Relaxed structures: AlNbO4

Biaxial strain was applied to AlNbO4 in the (001) plane. Positive strain is tensile. Indices refer to the conventional cell of the ordered crystal (C2/m). The atoms and the rest of the lattice relaxed, so that the only stress is the imposed one.

AlNbO4 (C2/m), -1.5% biaxial strain in the (001) plane, relaxed in PBE:
{"group": "C2/m", "cell": {"a": 12.069, "b": 3.736, "c": 6.595, "beta": 107.57}, "sites": [["Al", "4i", 0.201, 0, 0.8224], ["Nb", "4i", 0.1047, 0, 0.2408], ["O", "4i", 0.0571, 0, 0.8632], ["O", "4i", 0.1389, 0, 0.526], ["O", "4i", 0.1429, 0.5, 0.2048], ["O", "4i", 0.2359, 0.5, 0.8572]]}

AlNbO4 (C2/m), -3% biaxial strain in the (001) plane, relaxed in PBE:
{"group": "C2/m", "cell": {"a": 11.885, "b": 3.679, "c": 6.668, "beta": 107.4}, "sites": [["Al", "4i", 0.2002, 0, 0.8216], ["Nb", "4i", 0.105, 0, 0.2456], ["O", "4i", 0.0572, 0, 0.8647], ["O", "4i", 0.1379, 0, 0.5273], ["O", "4i", 0.1429, 0.5, 0.2038], ["O", "4i", 0.2348, 0.5, 0.856]]}

AlNbO4 (C2/m), -4.5% biaxial strain in the (001) plane, relaxed in PBE:
{"group": "C2/m", "cell": {"a": 11.701, "b": 3.622, "c": 6.77, "beta": 107.31}, "sites": [["Al", "4i", 0.1996, 0, 0.8212], ["Nb", "4i", 0.106, 0, 0.2524], ["O", "4i", 0.0565, 0, 0.8636], ["O", "4i", 0.1384, 0, 0.5298], ["O", "4i", 0.1417, 0.5, 0.1999], ["O", "4i", 0.234, 0.5, 0.855]]}

AlNbO4 (C2/m), -4.5% biaxial strain in the (001) plane, other dimensions held, relaxed in PBE:
{"group": "C2/m", "cell": {"a": 11.701, "b": 3.622, "c": 6.51, "beta": 107.03}, "sites": [["Al", "4i", 0.201, 0, 0.8231], ["Nb", "4i", 0.1037, 0, 0.2447], ["O", "4i", 0.0593, 0, 0.8709], ["O", "4i", 0.1356, 0, 0.5308], ["O", "4i", 0.1423, 0.5, 0.2025], ["O", "4i", 0.2332, 0.5, 0.8538]]}
